Relaxed structures: Sr3HfTiO7

In Sr3HfTiO7, every Ti atom was replaced by V, Zr or Sn. Each began in the structure of Sr3HfTiO7, and the atoms and the lattice relaxed within its symmetry.

Sr3HfZrO7 (I4mm), held on the lattice of Sr3HfTiO7, relaxed in PBEsol (VASP):
{"group": "I4mm", "cell": {"a": 4.006, "c": 20.445}, "sites": [["Hf", "2a", 0, 0, 0.1002], ["O", "2a", 0, 0, 0.0007], ["O", "2a", 0, 0, 0.2], ["O", "2a", 0, 0, 0.7991], ["O", "4b", 0, 0.5, 0.0978], ["O", "4b", 0, 0.5, 0.4028], ["Sr", "2a", 0, 0, 0.3134], ["Sr", "2a", 0, 0, 0.5003], ["Sr", "2a", 0, 0, 0.6855], ["Zr", "2a", 0, 0, 0.8997]]}
